MgCdHg4Se2Te4 (C2)

This crystal was built from CdHg2SeTe2 (C2; itself made from HgTe by substitution) by replacing 50% of the Cd by Zn in an ordered pattern, then replacing Zn by Mg.

We optimised the atoms and lattice with plane-wave HSE06 in our DFT code, keeping the symmetry. For comparison we relaxed it with r2SCAN (our DFT code) and the machine-learned potential MACE-MPA-0+D3(BJ).

Computing times, on virtual CPUs of a shared AMD EPYC server
Method | k-points | One run
HSE06 (our DFT code) | 6×4×6 | 87 s on 12 CPUs
r2SCAN (our DFT code) | 6×4×6 | 3.4 min on 2 CPUs
r2SCAN+rVV10 (our DFT code) | 6×4×6 | 1.9 min on 2 CPUs
DD-RSH-CAM (VASP) | 3×2×3 | not given
G0W0@PBEsol (VASP) | 2×2×2 | not given
evGW0@r2SCAN (VASP) | 2×2×2 | not given
MACE-MPA-0+D3(BJ) | n/a | under 1 s on 1 CPU
One run is the wall time to compute the 12-atom cell from scratch, at fixed geometry with those k-points, plus any analysis of its bands, orbitals and charges, which differs between methods. One run of DD-RSH-CAM (VASP) leaves out the run for its permittivity.

Spin-orbit coupling is left out of the properties listed below, though the crystal holds Hg and Te.

The crystal is monoclinic (C2). Its primitive cell in POSCAR format:
MgCdHg4Se2Te4
1.0
0 4.9005 0
-7.6569 0 0.4452
3.2549 -2.4503 10.1671
Se Mg Cd Te Hg
2 1 1 4 4
Direct
0.2659 0.7484 0.5007
0.7653 0.2516 0.4993
0.8627 0.5 0
0.3787 0 0
0.7956 0.8344 0.1618
0.282 0.3373 0.1555
0.6339 0.1656 0.8382
0.1265 0.6627 0.8445
0.1794 0.1991 0.6628
0.6791 0.6967 0.6648
0.5166 0.8009 0.3372
0.0143 0.3033 0.3352

At 0 K, MACE-MPA-0+D3(BJ) finds almost no stiffness against one strain.

Property | Method and value
Band gap (eV) | HSE06 gives 2.09, r2SCAN gives 1.55
Formation energy (eV/atom) | HSE06 gives −0.403, r2SCAN gives −0.376, MACE-MPA-0+D3(BJ) gives −0.262
Volume per atom (Å³) | HSE06 gives 32.38, r2SCAN gives 31.35, MACE-MPA-0+D3(BJ) gives 28.89
Harmonic-mean electron mass (m_e) | HSE06 gives 0.319, r2SCAN gives 0.373

The self-consistent evGW0@r2SCAN in the program VASP gives a band gap of 2.44 eV. PBEsol in our DFT code disagrees on the band gap, giving 0.71 eV.